Relaxed structures: Ga7P6As

In Ga7P6As, one Ga atom in 21 (site 6 of 7) was replaced by Si, Zn or Ge. All runs used one cell of 42 atoms, in which the atoms and the lattice relaxed.

Ga7P6As (R3m), relaxed in r2SCAN+rVV10:
{"group": "R3m", "cell": {"a": 3.865, "c": 66.271}, "sites": [["As", "3a", 0, 0, 0.607], ["Ga", "3a", 0, 0, 0.0007], ["Ga", "3a", 0, 0, 0.1425], ["Ga", "3a", 0, 0, 0.2869], ["Ga", "3a", 0, 0, 0.4286], ["Ga", "3a", 0, 0, 0.5703], ["Ga", "3a", 0, 0, 0.7147], ["Ga", "3a", 0, 0, 0.8564], ["P", "3a", 0, 0, 0.0363], ["P", "3a", 0, 0, 0.178], ["P", "3a", 0, 0, 0.3224], ["P", "3a", 0, 0, 0.4641], ["P", "3a", 0, 0, 0.7502], ["P", "3a", 0, 0, 0.8919]]}

Si substituting for Ga (site 6 of 7) in Ga7P6As (R3m), 1 in 21, relaxed in r2SCAN:
42
Lattice="5.8166 -3.3582 -0.0103 5.8113 3.3491 -0.0052 -1.9683 1.1364 22.1202" pbc="T T T"
P 1.947 1.119 0.746
P 5.808 1.116 0.737
P 9.691 1.1 0.736
Ga 3.875 -2.236 3.086
Ga 1.933 1.117 3.092
Ga 5.816 1.112 3.083
As 5.815 -1.123 3.946
As 1.939 -1.119 3.951
As 3.877 2.231 4.028
Ga 1.932 -1.114 6.379
Ga 5.807 -1.119 6.374
Si 3.866 2.237 6.43
P 7.804 -0.036 7.137
P 3.871 0.072 7.145
P 5.744 3.316 7.145
Ga 3.857 0.033 9.524
Ga 7.752 -0.006 9.519
Ga 5.77 3.348 9.524
P 3.861 -2.215 10.275
P 1.908 1.119 10.28
P 5.808 1.116 10.277
Ga 3.857 -2.222 12.646
Ga 5.796 1.123 12.648
Ga 1.912 1.126 12.651
P 1.921 -1.109 13.428
P 5.797 -1.112 13.423
P 3.855 2.244 13.416
Ga 1.912 -1.105 15.791
Ga 5.789 -1.107 15.786
Ga 3.848 2.248 15.784
P 3.852 0.012 16.566
P 7.729 0.007 16.562
P 5.786 3.362 16.566
Ga 3.852 0.012 18.925
Ga 7.729 0.007 18.924
Ga 5.787 3.362 18.925
P 3.858 -2.225 19.709
P 1.915 1.127 19.714
P 5.791 1.126 19.708
Ga 3.852 -2.219 22.069
Ga 1.907 1.129 22.074
Ga 5.781 1.132 22.069

Si substituting for Ga (site 6 of 7) in Ga7P6As (R3m), 1 in 21, relaxed in PBEsol (doubtful: it relaxed to a cell whose proportions differ from the given one's by over 8%):
42
Lattice="5.8049 -3.3515 -0.0122 5.7996 3.3422 -0.0061 -1.9699 1.1373 22.0656" pbc="T T T"
P 1.944 1.117 0.739
P 5.797 1.114 0.729
P 9.672 1.097 0.727
Ga 3.867 -2.231 3.073
Ga 1.929 1.115 3.079
Ga 5.804 1.109 3.069
As 1.936 -1.117 3.943
As 5.804 -1.121 3.937
As 3.87 2.226 4.016
Ga 1.925 -1.111 6.368
Ga 5.793 -1.115 6.362
Si 3.856 2.234 6.411
P 7.785 -0.034 7.124
P 3.86 0.069 7.131
P 5.733 3.313 7.131
Ga 3.845 0.036 9.506
Ga 7.734 -0.005 9.5
Ga 5.754 3.343 9.506
P 3.85 -2.207 10.25
P 1.899 1.118 10.256
P 5.794 1.115 10.252
Ga 3.845 -2.214 12.615
Ga 1.904 1.125 12.621
Ga 5.781 1.123 12.617
P 1.913 -1.105 13.394
P 5.781 -1.107 13.388
P 3.844 2.241 13.38
Ga 5.773 -1.102 15.746
Ga 3.835 2.246 15.742
Ga 7.704 2.242 15.746
P 3.84 0.015 16.52
P 7.709 0.01 16.517
P 5.77 3.358 16.52
Ga 3.84 0.014 18.874
Ga 7.709 0.009 18.873
Ga 5.77 3.358 18.874
P 3.846 -2.218 19.654
P 1.907 1.126 19.66
P 5.775 1.126 19.653
Ga 3.84 -2.211 22.009
Ga 1.898 1.129 22.015
Ga 5.764 1.133 22.009

Si substituting for Ga (site 6 of 7) in Ga7P6As (R3m), 1 in 21, relaxed in r2SCAN+rVV10:
42
Lattice="5.7996 -3.3484 -0.0097 5.7943 3.3391 -0.0049 -1.961 1.1322 22.0474" pbc="T T T"
P 1.941 1.117 0.743
P 5.79 1.113 0.735
P 9.662 1.097 0.733
Ga 3.863 -2.229 3.076
Ga 1.927 1.114 3.081
Ga 5.798 1.109 3.073
As 1.933 -1.116 3.94
As 5.798 -1.12 3.935
As 3.865 2.225 4.014
Ga 1.926 -1.112 6.36
Ga 5.791 -1.116 6.355
Si 3.856 2.23 6.408
P 7.78 -0.036 7.115
P 3.86 0.069 7.122
P 5.73 3.307 7.122
Ga 3.847 0.032 9.495
Ga 7.731 -0.007 9.489
Ga 5.755 3.337 9.495
P 3.852 -2.209 10.241
P 1.904 1.114 10.246
P 5.793 1.112 10.243
Ga 3.847 -2.216 12.606
Ga 1.908 1.121 12.61
Ga 5.781 1.119 12.607
P 1.916 -1.106 13.384
P 5.781 -1.109 13.379
P 3.846 2.236 13.371
Ga 1.908 -1.102 15.74
Ga 5.773 -1.104 15.735
Ga 3.837 2.241 15.732
P 3.842 0.011 16.51
P 7.707 0.007 16.508
P 5.77 3.352 16.51
Ga 3.842 0.011 18.863
Ga 7.708 0.006 18.862
Ga 5.771 3.352 18.863
P 3.848 -2.219 19.644
P 1.91 1.122 19.648
P 5.775 1.122 19.643
Ga 3.842 -2.213 21.997
Ga 1.902 1.125 22.002
Ga 5.765 1.128 21.997

Zn substituting for Ga (site 6 of 7) in Ga7P6As (R3m), 1 in 21, relaxed in r2SCAN:
42
Lattice="5.8107 -3.3547 0.0023 5.8107 3.3548 0.0013 -1.9302 1.1149 22.1369" pbc="T T T"
P 3.872 -2.233 0.723
P 1.932 1.117 0.722
P 5.812 1.118 0.724
Ga 1.954 1.128 3.084
Ga 5.795 1.127 3.086
Ga 9.685 1.099 3.087
As 1.936 -1.118 3.983
As 5.81 -1.118 3.984
As 3.873 2.237 4.005
Ga 1.94 -1.119 6.461
Ga 5.813 -1.12 6.462
Zn 3.877 2.235 6.456
P 3.876 0.003 7.173
P 7.752 -0.003 7.174
P 5.809 3.352 7.173
Ga 0.013 0.002 9.517
Ga 3.878 -0.012 9.518
Ga 7.745 0.002 9.519
P 1.946 1.119 10.311
P 5.81 1.119 10.312
P 9.689 1.11 10.313
Ga 1.944 1.117 12.663
Ga 5.814 1.117 12.664
Ga 9.689 1.114 12.666
P 1.942 -1.12 13.445
P 5.815 -1.121 13.446
P 3.879 2.234 13.45
Ga 1.942 -1.121 15.803
Ga 5.816 -1.121 15.804
Ga 3.879 2.234 15.807
P 0.006 -0.002 16.583
P 3.879 -0.003 16.584
P 7.752 -0.002 16.584
Ga 0.006 -0.003 18.945
Ga 3.879 -0.003 18.946
Ga 7.753 -0.003 18.946
P 1.942 1.116 19.72
P 5.816 1.116 19.722
P 9.689 1.115 19.723
Ga 1.942 1.118 22.086
Ga 5.818 1.115 22.088
Ga 9.688 1.114 22.089

Zn substituting for Ga (site 6 of 7) in Ga7P6As (R3m), 1 in 21, relaxed in PBEsol (doubtful: it relaxed to a cell whose proportions differ from the given one's by over 8%):
42
Lattice="5.7966 -3.3468 0.0022 5.7964 3.3464 0.0008 -1.9265 1.1108 22.0785" pbc="T T T"
P 3.863 -2.227 0.72
P 1.928 1.115 0.719
P 5.798 1.115 0.72
Ga 1.951 1.126 3.074
Ga 5.779 1.125 3.076
Ga 9.661 1.093 3.076
As 1.932 -1.115 3.978
As 5.796 -1.116 3.979
As 3.864 2.232 4.01
Zn 3.866 2.229 6.448
Ga 1.934 -1.117 6.451
Ga 5.798 -1.118 6.452
P 3.866 0.009 7.152
P 7.739 -0.007 7.152
P 5.789 3.34 7.151
Ga 0.012 0.002 9.492
Ga 3.868 -0.013 9.492
Ga 7.724 0.001 9.493
P 1.941 1.116 10.282
P 5.794 1.115 10.282
P 9.664 1.106 10.284
Ga 1.938 1.113 12.629
Ga 5.799 1.113 12.63
Ga 9.665 1.109 12.631
P 1.936 -1.119 13.407
P 5.8 -1.119 13.408
P 3.868 2.228 13.413
Ga 1.937 -1.119 15.76
Ga 5.801 -1.12 15.761
Ga 3.869 2.227 15.764
P 0.005 -0.003 16.538
P 3.869 -0.004 16.539
P 7.733 -0.004 16.538
Ga 0.005 -0.004 18.894
Ga 3.869 -0.005 18.895
Ga 7.733 -0.004 18.894
P 3.869 -2.236 19.668
P 1.937 1.112 19.667
P 5.801 1.111 19.668
Ga 1.937 1.114 22.027
Ga 5.803 1.11 22.028
Ga 9.664 1.11 22.029

Zn substituting for Ga (site 6 of 7) in Ga7P6As (R3m), 1 in 21, relaxed in r2SCAN+rVV10:
42
Lattice="5.7936 -3.3449 0.0022 5.7936 3.3449 0.0011 -1.9249 1.1113 22.0686" pbc="T T T"
P 3.861 -2.226 0.722
P 1.927 1.114 0.721
P 5.795 1.114 0.722
Ga 1.949 1.124 3.076
Ga 5.778 1.124 3.078
Ga 9.656 1.095 3.078
As 1.931 -1.115 3.971
As 5.793 -1.115 3.973
As 3.862 2.23 3.996
Ga 1.934 -1.116 6.44
Ga 5.796 -1.117 6.441
Zn 3.865 2.228 6.436
P 3.864 0.004 7.149
P 7.731 -0.003 7.149
P 5.791 3.341 7.149
Ga 0.012 0.002 9.486
Ga 3.867 -0.012 9.487
Ga 7.721 0.002 9.488
P 1.94 1.116 10.278
P 5.792 1.116 10.279
P 9.66 1.106 10.28
Ga 1.938 1.113 12.624
Ga 5.796 1.113 12.625
Ga 9.661 1.11 12.626
P 1.936 -1.117 13.403
P 5.798 -1.118 13.404
P 3.867 2.227 13.408
Ga 1.936 -1.118 15.754
Ga 5.799 -1.118 15.756
Ga 3.868 2.227 15.758
P 0.005 -0.003 16.532
P 3.867 -0.003 16.533
P 7.729 -0.003 16.533
Ga 0.006 -0.003 18.887
Ga 3.868 -0.003 18.888
Ga 7.73 -0.003 18.888
P 1.936 1.113 19.66
P 5.799 1.112 19.661
P 9.66 1.111 19.662
Ga 1.936 1.114 22.019
Ga 5.801 1.111 22.021
Ga 9.659 1.111 22.022

Ge substituting for Ga (site 6 of 7) in Ga7P6As (R3m), 1 in 21, spin-polarized, relaxed in r2SCAN:
42
Lattice="5.8251 -3.3631 -0.0006 5.8254 3.3636 -0.0003 -1.9433 1.122 22.1917" pbc="T T T"
P 3.882 -2.239 0.718
P 1.939 1.121 0.718
P 5.825 1.121 0.718
Ga 3.882 -2.229 3.071
Ga 1.93 1.116 3.071
Ga 5.834 1.116 3.072
As 3.882 2.243 3.93
As 1.94 -1.12 3.962
As 5.824 -1.12 3.962
Ga 1.942 -1.12 6.408
Ga 5.825 -1.121 6.408
Ge 3.886 2.241 6.441
P 3.881 -0.056 7.214
P 0.048 0.03 7.214
P 7.722 0.027 7.21
Ga 0.005 0.003 9.579
Ga 3.883 -0.005 9.579
Ga 7.764 0.002 9.576
P 1.945 1.123 10.35
P 5.823 1.123 10.348
P 9.709 1.118 10.349
Ga 1.944 1.123 12.718
Ga 5.823 1.123 12.717
Ga 9.709 1.118 12.718
P 1.942 -1.121 13.489
P 5.825 -1.121 13.489
P 3.884 2.242 13.497
Ga 1.94 -1.119 15.853
Ga 5.823 -1.12 15.852
Ga 3.882 2.243 15.859
P -0.001 0.002 16.632
P 3.881 0 16.631
P 7.764 0.002 16.627
Ga 0 0.001 18.994
Ga 3.883 0 18.994
Ga 7.766 0.001 18.989
P 1.941 1.123 19.769
P 5.825 1.121 19.769
P 9.707 1.121 19.769
Ga 1.939 1.125 22.131
Ga 5.824 1.122 22.131
Ga 9.704 1.122 22.13

Ge substituting for Ga (site 6 of 7) in Ga7P6As (R3m), 1 in 21, spin-polarized, relaxed in PBEsol (doubtful: it relaxed to a cell whose proportions differ from the given one's by over 8%):
42
Lattice="5.8104 -3.3546 -0.0006 5.8113 3.3562 -0.0003 -1.9384 1.1191 22.1466" pbc="T T T"
P 3.872 -2.234 0.712
P 1.934 1.119 0.713
P 5.81 1.12 0.713
Ga 3.871 -2.223 3.06
Ga 1.924 1.115 3.06
Ga 5.819 1.115 3.061
As 3.871 2.239 3.927
As 1.935 -1.116 3.955
As 5.808 -1.117 3.954
Ga 1.937 -1.118 6.396
Ga 5.811 -1.118 6.395
Ge 3.878 2.235 6.43
P 3.871 -0.051 7.204
P 0.043 0.028 7.204
P 7.709 0.024 7.198
Ga 0.004 0.002 9.564
Ga 3.874 -0.003 9.564
Ga 7.748 0.001 9.56
P 1.941 1.12 10.331
P 5.81 1.12 10.328
P 9.686 1.116 10.33
Ga 1.94 1.12 12.695
Ga 5.809 1.12 12.693
Ga 9.685 1.117 12.694
P 1.937 -1.118 13.463
P 5.811 -1.118 13.462
P 3.875 2.237 13.47
Ga 1.934 -1.116 15.82
Ga 5.808 -1.117 15.82
Ga 3.873 2.238 15.827
P -0.001 0.002 16.597
P 3.872 0 16.597
P 7.744 0.003 16.592
Ga 7.747 0.002 18.948
Ga 0 0.001 18.954
Ga 3.873 0 18.954
P 1.937 1.12 19.727
P 5.811 1.119 19.727
P 9.683 1.119 19.726
Ga 1.934 1.122 22.083
Ga 5.809 1.12 22.083
Ga 9.68 1.121 22.082

Ge substituting for Ga (site 6 of 7) in Ga7P6As (R3m), 1 in 21, spin-polarized, relaxed in r2SCAN+rVV10:
42
Lattice="5.8082 -3.3534 0.0001 5.8089 3.3545 0 -1.9359 1.1177 22.1093" pbc="T T T"
P 3.87 -2.234 0.718
P 1.934 1.119 0.718
P 5.807 1.119 0.719
Ga 3.87 -2.224 3.065
Ga 1.925 1.114 3.065
Ga 5.816 1.114 3.066
As 1.934 -1.116 3.948
As 5.806 -1.117 3.948
As 3.87 2.238 3.928
Ga 1.936 -1.117 6.383
Ga 5.808 -1.118 6.383
Ge 3.876 2.235 6.425
P 3.87 -0.057 7.183
P 0.048 0.03 7.183
P 7.7 0.027 7.178
Ga 0.006 0.002 9.541
Ga 3.874 -0.006 9.541
Ga 7.744 0.001 9.538
P 1.941 1.119 10.307
P 5.808 1.119 10.305
P 9.683 1.114 10.307
Ga 1.94 1.119 12.668
Ga 5.808 1.119 12.667
Ga 9.682 1.115 12.668
P 1.937 -1.118 13.437
P 5.809 -1.118 13.437
P 3.874 2.235 13.444
Ga 1.935 -1.117 15.793
Ga 5.808 -1.117 15.793
Ga 3.873 2.236 15.799
P 0 0.001 16.569
P 3.872 0 16.569
P 7.743 0.002 16.566
Ga 0.001 0 18.925
Ga 3.873 -0.001 18.925
Ga 7.745 0.001 18.921
P 1.937 1.119 19.698
P 5.81 1.118 19.698
P 9.681 1.118 19.698
Ga 1.935 1.12 22.052
Ga 5.808 1.119 22.053
Ga 9.678 1.119 22.052
